Relaxed structures: TaNb2W3C5

Biaxial strain was applied to TaNb2W3C5 in the (010) plane. Positive strain is tensile. Indices refer to the conventional cell of the ordered crystal (Cm). The atoms and the rest of the lattice relaxed, so that the only stress is the imposed one.

TaNb2W3C5 (Cm), -2% biaxial strain in the (010) plane, relaxed in r2SCAN (VASP):
{"group": "Cm", "cell": {"a": 5.31, "b": 9.54, "c": 5.261, "beta": 110.25}, "sites": [["C", "2a", 0.0088, 0.5, 0.5072], ["C", "4b", 0.4985, 0.1633, 0.997], ["C", "4b", 0.499, 0.3372, 0.5078], ["Nb", "4b", 0.2545, 0.1738, 0.2532], ["Ta", "2a", 0.2391, 0.5, 0.2592], ["W", "2a", 0.2622, 0, 0.7336], ["W", "4b", 0.2429, 0.3243, 0.7421]]}

TaNb2W3C5 (Cm), -2% biaxial strain in the (010) plane, relaxed in PBEsol (GPAW):
{"group": "Cm", "cell": {"a": 5.269, "b": 9.465, "c": 5.225, "beta": 110.08}, "sites": [["C", "2a", 0.0069, 0.5, 0.5065], ["C", "4b", 0.4981, 0.1641, 0.9967], ["C", "4b", 0.4997, 0.3365, 0.5072], ["Nb", "4b", 0.2549, 0.1736, 0.2534], ["Ta", "2a", 0.2401, 0.5, 0.2571], ["W", "2a", 0.2602, 0, 0.736], ["W", "4b", 0.2436, 0.3253, 0.743]]}

TaNb2W3C5 (Cm), -1% biaxial strain in the (010) plane, relaxed in r2SCAN (VASP):
{"group": "Cm", "cell": {"a": 5.365, "b": 9.47, "c": 5.314, "beta": 110.25}, "sites": [["C", "2a", 0.0089, 0.5, 0.5061], ["C", "4b", 0.4981, 0.1638, 0.9969], ["C", "4b", 0.4988, 0.3373, 0.5087], ["Nb", "4b", 0.2551, 0.1738, 0.2539], ["Ta", "2a", 0.2383, 0.5, 0.2605], ["W", "2a", 0.2654, 0, 0.7319], ["W", "4b", 0.2418, 0.3241, 0.7412]]}

TaNb2W3C5 (Cm), -1% biaxial strain in the (010) plane, relaxed in PBEsol (GPAW):
{"group": "Cm", "cell": {"a": 5.323, "b": 9.398, "c": 5.278, "beta": 110.08}, "sites": [["C", "2a", 0.0071, 0.5, 0.5056], ["C", "4b", 0.4979, 0.1645, 0.9967], ["C", "4b", 0.4996, 0.3366, 0.508], ["Nb", "4b", 0.2554, 0.1736, 0.254], ["Ta", "2a", 0.2391, 0.5, 0.2585], ["W", "2a", 0.2633, 0, 0.7341], ["W", "4b", 0.2424, 0.3252, 0.7422]]}

TaNb2W3C5 (Cm), +1% biaxial strain in the (010) plane, relaxed in r2SCAN (VASP):
{"group": "Cm", "cell": {"a": 5.473, "b": 9.341, "c": 5.422, "beta": 110.25}, "sites": [["C", "2a", 0.4905, 0, 0.4953], ["C", "4b", 0.002, 0.1624, 0.4897], ["C", "4b", 0.0027, 0.335, 0.0034], ["Nb", "4b", 0.2439, 0.3262, 0.7447], ["Ta", "2a", 0.2633, 0, 0.7363], ["W", "2a", 0.2272, 0.5, 0.2704], ["W", "4b", 0.2609, 0.1768, 0.2612]]}

TaNb2W3C5 (Cm), +1% biaxial strain in the (010) plane, relaxed in PBEsol (GPAW):
{"group": "Cm", "cell": {"a": 5.431, "b": 9.27, "c": 5.385, "beta": 110.08}, "sites": [["C", "2a", 0.4925, 0, 0.4956], ["C", "4b", 0.0011, 0.163, 0.4906], ["C", "4b", 0.0027, 0.3344, 0.0036], ["Nb", "4b", 0.2434, 0.3264, 0.7446], ["Ta", "2a", 0.263, 0, 0.7388], ["W", "2a", 0.2304, 0.5, 0.2687], ["W", "4b", 0.26, 0.1755, 0.2596]]}

TaNb2W3C5 (Cm), +2% biaxial strain in the (010) plane, relaxed in r2SCAN (VASP):
{"group": "Cm", "cell": {"a": 5.527, "b": 9.28, "c": 5.476, "beta": 110.25}, "sites": [["C", "2a", 0.49, 0, 0.4956], ["C", "4b", 0.0025, 0.1621, 0.4889], ["C", "4b", 0.0029, 0.3343, 0.0036], ["Nb", "4b", 0.2436, 0.3262, 0.7442], ["Ta", "2a", 0.264, 0, 0.7344], ["W", "2a", 0.2229, 0.5, 0.2708], ["W", "4b", 0.2625, 0.1776, 0.2628]]}

TaNb2W3C5 (Cm), +2% biaxial strain in the (010) plane, relaxed in PBEsol (GPAW):
{"group": "Cm", "cell": {"a": 5.484, "b": 9.21, "c": 5.438, "beta": 110.08}, "sites": [["C", "2a", 0.4921, 0, 0.496], ["C", "4b", 0.0015, 0.1627, 0.4899], ["C", "4b", 0.0029, 0.3338, 0.0038], ["Nb", "4b", 0.2429, 0.3263, 0.744], ["Ta", "2a", 0.2641, 0, 0.7372], ["W", "2a", 0.2266, 0.5, 0.2697], ["W", "4b", 0.2614, 0.1762, 0.2609]]}

TaNb2W3C5 (Cm), +2% biaxial strain in the (010) plane, other dimensions held, relaxed in r2SCAN (VASP):
{"group": "Cm", "cell": {"a": 5.527, "b": 9.405, "c": 5.476, "beta": 110.25}, "sites": [["C", "2a", 0.4897, 0, 0.4944], ["C", "4b", 0.0024, 0.1613, 0.4892], ["C", "4b", 0.0025, 0.3349, 0.004], ["Nb", "4b", 0.2427, 0.325, 0.7437], ["Ta", "2a", 0.2644, 0, 0.7319], ["W", "2a", 0.2229, 0.5, 0.2722], ["W", "4b", 0.2639, 0.1795, 0.2639]]}

TaNb2W3C5 (Cm), +2% biaxial strain in the (010) plane, other dimensions held, relaxed in PBEsol (GPAW):
{"group": "Cm", "cell": {"a": 5.484, "b": 9.332, "c": 5.438, "beta": 110.08}, "sites": [["C", "2a", 0.4917, 0, 0.495], ["C", "4b", 0.0014, 0.162, 0.4901], ["C", "4b", 0.0026, 0.3344, 0.004], ["Nb", "4b", 0.2419, 0.3253, 0.7433], ["Ta", "2a", 0.2645, 0, 0.7353], ["W", "2a", 0.2265, 0.5, 0.271], ["W", "4b", 0.2627, 0.1779, 0.262]]}
